Relaxed structures: Fe2AlO4

In Fe2AlO4, one Al atom in 4 was replaced by Zn or Pb. All runs used one cell of 28 atoms, in which the atoms and the lattice relaxed.

Zn substituting for Al in Fe2AlO4 (Fd-3m), 1 in 4, spin-polarized, relaxed in PBEsol (VASP):
{"group": "P-4m2", "cell": {"a": 5.793, "c": 7.994}, "sites": [["Al", "1b", 0.5, 0.5, 0], ["Al", "2g", 0, 0.5, 0.2625], ["Fe", "4j", 0, 0.2515, 0.8746], ["Fe", "4k", 0.2517, 0.5, 0.6259], ["O", "4j", 0, 0.2512, 0.1349], ["O", "4j", 0, 0.2894, 0.622], ["O", "4k", 0.2542, 0.5, 0.8676], ["O", "4k", 0.2671, 0.5, 0.3845], ["Zn", "1d", 0, 0, 0.5]]}
